Relaxed structures: Y4Al2O

Films of Y4Al2O with (100) faces were cut to different thicknesses. Each has the bulk's composition, and bare surfaces. Indices refer to the conventional cell of the ordered crystal (I4/mmm). The in-plane lattice was held at the bulk's, and all atoms relaxed.

Y4Al2O (I4/mmm), relaxed in r2SCAN:
{"group": "I4/mmm", "cell": {"a": 4.583, "c": 16.073}, "sites": [["Al", "4e", 0, 0, 0.3641], ["O", "2a", 0, 0, 0], ["Y", "4c", 0, 0.5, 0], ["Y", "4e", 0, 0, 0.1696]]}

Y4Al2O (I4/mmm), relaxed in r2SCAN+rVV10:
{"group": "I4/mmm", "cell": {"a": 4.572, "c": 16.01}, "sites": [["Al", "4e", 0, 0, 0.3641], ["O", "2a", 0, 0, 0], ["Y", "4c", 0, 0.5, 0], ["Y", "4e", 0, 0, 0.1696]]}

The (100) surface of Y4Al2O (I4/mmm), 4.5 Å film, relaxed in r2SCAN:
14
Lattice="16.0738 0 0 0 4.5828 0 0 0 15.2712" pbc="T T F"
Y 0 0 6.165
Al 2.178 2.291 6.547
Al 13.896 2.291 6.547
Y 8.037 0 6.687
O 8.037 2.291 6.707
Y 5.367 2.291 6.929
Y 10.707 2.291 6.929
Y 2.67 0 8.343
Y 13.404 0 8.343
O 0 0 8.565
Y 0 2.291 8.584
Al 5.859 0 8.725
Al 10.215 0 8.725
Y 8.037 2.291 9.106

The (100) surface of Y4Al2O (I4/mmm), 4.5 Å film, relaxed in PBEsol:
14
Lattice="15.7795 0 0 0 4.5424 0 0 0 15.2712" pbc="T T F"
Y 0 0 6.011
Al 2.173 2.271 6.406
Al 13.606 2.271 6.406
O 7.89 2.271 6.825
Y 7.89 0 6.883
Y 5.338 2.271 7.02
Y 10.441 2.271 7.02
Y 2.551 0 8.251
Y 13.228 0 8.251
O 0 0 8.446
Y 0 2.271 8.388
Al 5.717 0 8.865
Al 10.063 0 8.865
Y 7.89 2.271 9.26

The (100) surface of Y4Al2O (I4/mmm), 4.5 Å film, relaxed in r2SCAN+rVV10:
14
Lattice="16.0112 0 0 0 4.5718 0 0 0 15.2712" pbc="T T F"
Y 0 0 6.138
Al 2.175 2.286 6.526
Al 13.836 2.286 6.526
Y 8.006 0 6.711
O 8.006 2.286 6.726
Y 5.36 2.286 6.934
Y 10.651 2.286 6.934
Y 2.645 0 8.338
Y 13.366 0 8.338
O 0 0 8.545
Y 0 2.286 8.56
Al 5.83 0 8.745
Al 10.181 0 8.745
Y 8.006 2.286 9.133

The (100) surface of Y4Al2O (I4/mmm), 6.8 Å film, relaxed in r2SCAN:
21
Lattice="16.0738 0 0 0 4.5828 0 0 0 17.5424" pbc="T T F"
Y 8.037 0 6.294
Y 0 0 6.423
O 8.037 2.291 6.491
Al 2.171 2.291 6.7
Al 13.903 2.291 6.7
Y 5.18 2.291 6.934
Y 10.893 2.291 6.934
O 0 0 8.771
Y 2.614 0 8.771
Al 5.969 0 8.771
Al 10.105 0 8.771
Y 13.46 0 8.771
Y 0 2.291 8.771
Y 8.037 2.291 8.771
Y 5.18 2.291 10.609
Y 10.893 2.291 10.609
Al 2.171 2.291 10.842
Al 13.903 2.291 10.842
Y 0 0 11.119
O 8.037 2.291 11.051
Y 8.037 0 11.249

The (100) surface of Y4Al2O (I4/mmm), 6.8 Å film, relaxed in PBEsol:
21
Lattice="15.7795 0 0 0 4.5424 0 0 0 17.5424" pbc="T T F"
Y 7.89 0 6.302
Y 0 0 6.443
O 7.89 2.271 6.494
Al 2.106 2.271 6.693
Al 13.674 2.271 6.693
Y 5.086 2.271 6.966
Y 10.694 2.271 6.966
O 0 0 8.771
Y 2.586 0 8.771
Al 5.87 0 8.771
Al 9.91 0 8.771
Y 13.194 0 8.771
Y 0 2.271 8.771
Y 7.89 2.271 8.771
Y 5.086 2.271 10.576
Y 10.694 2.271 10.576
Al 2.106 2.271 10.849
Al 13.674 2.271 10.849
O 7.89 2.271 11.049
Y 0 0 11.1
Y 7.89 0 11.24

The (100) surface of Y4Al2O (I4/mmm), 6.8 Å film, relaxed in r2SCAN+rVV10:
21
Lattice="16.0112 0 0 0 4.5718 0 0 0 17.5424" pbc="T T F"
Y 8.006 0 6.29
Y 0 0 6.42
O 8.006 2.286 6.494
Al 2.161 2.286 6.696
Al 13.851 2.286 6.696
Y 5.167 2.286 6.93
Y 10.845 2.286 6.93
O 0 0 8.771
Y 2.603 0 8.771
Al 5.944 0 8.771
Al 10.067 0 8.771
Y 13.408 0 8.771
Y 0 2.286 8.771
Y 8.006 2.286 8.771
Y 5.167 2.286 10.613
Y 10.845 2.286 10.613
Al 2.161 2.286 10.847
Al 13.851 2.286 10.847
O 8.006 2.286 11.048
Y 0 0 11.123
Y 8.006 0 11.253

The (100) surface of Y4Al2O (I4/mmm), 9.1 Å film, relaxed in r2SCAN:
28
Lattice="16.0738 0 0 0 4.5828 0 0 0 19.8136" pbc="T T F"
Y 0 0 6.301
Y 8.037 0 6.333
O 8.037 2.291 6.526
Al 2.198 2.291 6.663
Al 13.875 2.291 6.663
Y 5.208 2.291 6.947
Y 10.866 2.291 6.947
Y 0 2.291 8.62
O 0 0 8.691
Y 2.655 0 8.723
Y 13.419 0 8.723
Al 5.901 0 8.809
Al 10.173 0 8.809
Y 8.037 2.291 8.822
Y 0 0 10.992
Al 2.136 2.291 11.005
Al 13.938 2.291 11.005
Y 5.382 2.291 11.091
O 8.037 2.291 11.122
Y 10.692 2.291 11.091
Y 8.037 0 11.194
Y 2.829 0 12.866
Y 13.245 0 12.866
Al 5.838 0 13.151
Al 10.235 0 13.151
O 0 0 13.287
Y 0 2.291 13.481
Y 8.037 2.291 13.513

The (100) surface of Y4Al2O (I4/mmm), 9.1 Å film, relaxed in PBEsol:
28
Lattice="15.7795 0 0 0 4.5424 0 0 0 19.8136" pbc="T T F"
Y 0 0 6.179
Al 2.2 2.271 6.541
Al 13.58 2.271 6.541
Y 7.89 0 6.589
O 7.89 2.271 6.693
Y 5.196 2.271 7.097
Y 10.583 2.271 7.097
O 0 0 8.498
Y 0 2.271 8.454
Y 2.622 0 8.589
Y 13.158 0 8.589
Al 5.784 0 8.992
Al 9.995 0 8.992
Y 7.89 2.271 9.033
Y 0 0 10.781
Al 2.106 2.271 10.822
Al 13.674 2.271 10.822
Y 5.268 2.271 11.224
Y 10.512 2.271 11.224
O 7.89 2.271 11.316
Y 7.89 0 11.36
Y 2.694 0 12.717
Y 13.086 0 12.717
O 0 0 13.12
Y 0 2.271 13.224
Al 5.69 0 13.273
Al 10.09 0 13.273
Y 7.89 2.271 13.635

The (100) surface of Y4Al2O (I4/mmm), 9.1 Å film, relaxed in r2SCAN+rVV10:
28
Lattice="16.0112 0 0 0 4.5718 0 0 0 19.8136" pbc="T T F"
Y 0 0 6.294
Y 8.006 0 6.332
O 8.006 2.286 6.542
Al 2.192 2.286 6.656
Al 13.819 2.286 6.656
Y 5.199 2.286 6.944
Y 10.812 2.286 6.944
Y 0 2.286 8.615
O 0 0 8.682
Y 2.645 0 8.721
Y 13.366 0 8.721
Al 5.876 0 8.821
Al 10.135 0 8.821
Y 8.006 2.286 8.833
Y 0 0 10.98
Al 2.129 2.286 10.992
Al 13.882 2.286 10.992
Y 5.36 2.286 11.092
O 8.006 2.286 11.132
Y 10.651 2.286 11.092
Y 8.006 0 11.198
Y 2.806 0 12.869
Y 13.205 0 12.869
Al 5.814 0 13.158
Al 10.197 0 13.158
O 0 0 13.271
Y 0 2.286 13.481
Y 8.006 2.286 13.52

The (100) surface of Y4Al2O (I4/mmm), 11.4 Å film, relaxed in r2SCAN:
35
Lattice="16.0738 0 0 0 4.5828 0 0 0 22.0848" pbc="T T F"
Y 0 0 6.35
Y 8.037 0 6.27
O 8.037 2.291 6.462
Al 2.152 2.291 6.66
Al 13.922 2.291 6.66
Y 5.145 2.291 6.928
Y 10.928 2.291 6.928
O 0 0 8.729
Y 0 2.291 8.687
Y 8.037 2.291 8.725
Y 2.636 0 8.77
Al 5.885 0 8.794
Al 10.188 0 8.794
Y 13.437 0 8.77
Y 0 0 11.042
Y 8.037 0 11.042
Al 2.181 2.291 11.042
Y 5.304 2.291 11.042
O 8.037 2.291 11.042
Y 10.77 2.291 11.042
Al 13.893 2.291 11.042
Y 2.636 0 13.314
Al 5.885 0 13.291
Al 10.188 0 13.291
Y 13.437 0 13.314
O 0 0 13.356
Y 0 2.291 13.398
Y 8.037 2.291 13.36
Y 5.145 2.291 15.157
Y 10.928 2.291 15.157
Al 2.152 2.291 15.425
Al 13.922 2.291 15.425
O 8.037 2.291 15.623
Y 0 0 15.735
Y 8.037 0 15.815

The (100) surface of Y4Al2O (I4/mmm), 11.4 Å film, relaxed in PBEsol:
35
Lattice="15.7795 0 0 0 4.5424 0 0 0 22.0848" pbc="T T F"
Y 0 0 6.407
Y 7.89 0 6.372
O 7.89 2.271 6.46
Al 2.118 2.271 6.692
Al 13.661 2.271 6.692
Y 5.092 2.271 6.965
Y 10.687 2.271 6.965
O 0 0 8.734
Y 0 2.271 8.715
Y 2.604 0 8.789
Al 5.779 0 8.819
Al 10 0 8.819
Y 13.176 0 8.789
Y 7.89 2.271 8.765
Y 0 0 11.042
Y 7.89 0 11.042
Al 2.129 2.271 11.042
Y 5.205 2.271 11.042
O 7.89 2.271 11.042
Y 10.575 2.271 11.042
Al 13.651 2.271 11.042
Y 2.604 0 13.296
Al 5.779 0 13.266
Al 10 0 13.266
Y 13.176 0 13.296
Y 7.89 2.271 13.32
O 0 0 13.351
Y 0 2.271 13.37
Y 5.092 2.271 15.12
Y 10.687 2.271 15.12
Al 2.118 2.271 15.392
Al 13.661 2.271 15.392
O 7.89 2.271 15.625
Y 0 0 15.678
Y 7.89 0 15.713

The (100) surface of Y4Al2O (I4/mmm), 11.4 Å film, relaxed in r2SCAN+rVV10:
35
Lattice="16.0112 0 0 0 4.5718 0 0 0 22.0848" pbc="T T F"
Y 8.006 0 6.263
Y 0 0 6.355
O 8.006 2.286 6.47
Al 2.146 2.286 6.666
Al 13.865 2.286 6.666
Y 5.137 2.286 6.918
Y 10.874 2.286 6.918
O 0 0 8.73
Y 0 2.286 8.694
Y 8.006 2.286 8.73
Y 2.63 0 8.777
Al 5.861 0 8.798
Al 10.15 0 8.798
Y 13.381 0 8.777
Y 0 0 11.042
Y 8.006 0 11.042
Al 2.172 2.286 11.042
Y 5.287 2.286 11.042
O 8.006 2.286 11.042
Y 10.724 2.286 11.042
Al 13.839 2.286 11.042
Y 2.63 0 13.308
Al 5.861 0 13.287
Al 10.15 0 13.287
Y 13.381 0 13.308
O 0 0 13.354
Y 0 2.286 13.391
Y 8.006 2.286 13.355
Y 5.137 2.286 15.166
Y 10.874 2.286 15.166
Al 2.146 2.286 15.419
Al 13.865 2.286 15.419
O 8.006 2.286 15.615
Y 0 0 15.73
Y 8.006 0 15.822
